Relaxed structures: InP

Biaxial strain was applied to InP in the (110) plane. Positive strain is tensile. The atoms and the rest of the lattice relaxed, so that the only stress is the imposed one.

InP (F-43m), relaxed in vdW-DF-cx (VASP):
{"group": "F-43m", "cell": {"a": 5.896}, "sites": [["In", "4a", 0, 0, 0], ["P", "4c", 0.25, 0.25, 0.25]]}

InP (F-43m), -2% biaxial strain in the (110) plane, relaxed in PBEsol (Quantum ESPRESSO):
{"group": "Imm2", "cell": {"a": 4.076, "b": 4.223, "c": 5.764}, "sites": [["In", "2a", 0, 0, 0.9967], ["P", "2b", 0, 0.5, 0.7533]]}

InP (F-43m), -2% biaxial strain in the (110) plane, relaxed in vdW-DF-cx (VASP):
{"group": "Imm2", "cell": {"a": 4.086, "b": 4.235, "c": 5.778}, "sites": [["In", "2a", 0, 0, 0.0034], ["P", "2b", 0, 0.5, 0.2466]]}

InP (F-43m), -1% biaxial strain in the (110) plane, relaxed in PBEsol (Quantum ESPRESSO):
{"group": "Imm2", "cell": {"a": 4.117, "b": 4.189, "c": 5.823}, "sites": [["In", "2a", 0, 0, 0.0015], ["P", "2b", 0, 0.5, 0.2485]]}

InP (F-43m), -1% biaxial strain in the (110) plane, relaxed in vdW-DF-cx (VASP):
{"group": "Imm2", "cell": {"a": 4.128, "b": 4.201, "c": 5.837}, "sites": [["In", "2a", 0, 0, 0.9984], ["P", "2b", 0, 0.5, 0.7516]]}

InP (F-43m), +1% biaxial strain in the (110) plane, relaxed in PBEsol (Quantum ESPRESSO):
{"group": "Imm2", "cell": {"a": 4.13, "b": 4.2, "c": 5.94}, "sites": [["In", "2a", 0, 0, 0.9986], ["P", "2b", 0, 0.5, 0.7514]]}

InP (F-43m), +1% biaxial strain in the (110) plane, relaxed in vdW-DF-cx (VASP):
{"group": "Imm2", "cell": {"a": 4.14, "b": 4.211, "c": 5.955}, "sites": [["In", "2a", 0, 0, 0.9986], ["P", "2b", 0, 0.5, 0.7514]]}

InP (F-43m), +2% biaxial strain in the (110) plane, relaxed in PBEsol (Quantum ESPRESSO):
{"group": "Imm2", "cell": {"a": 4.103, "b": 4.242, "c": 5.999}, "sites": [["In", "2a", 0, 0, 0.9974], ["P", "2b", 0, 0.5, 0.7526]]}

InP (F-43m), +2% biaxial strain in the (110) plane, relaxed in vdW-DF-cx (VASP):
{"group": "Imm2", "cell": {"a": 4.114, "b": 4.253, "c": 6.014}, "sites": [["In", "2a", 0, 0, 0.0026], ["P", "2b", 0, 0.5, 0.2474]]}

InP (F-43m), +2% biaxial strain in the (110) plane, other dimensions held, relaxed in PBEsol (Quantum ESPRESSO):
{"group": "Imm2", "cell": {"a": 4.159, "b": 4.242, "c": 5.999}, "sites": [["In", "2a", 0, 0, 0.9985], ["P", "2b", 0, 0.5, 0.7515]]}

InP (F-43m), +2% biaxial strain in the (110) plane, other dimensions held, relaxed in vdW-DF-cx (VASP):
{"group": "Imm2", "cell": {"a": 4.169, "b": 4.253, "c": 6.014}, "sites": [["In", "2a", 0, 0, 0.0015], ["P", "2b", 0, 0.5, 0.2485]]}
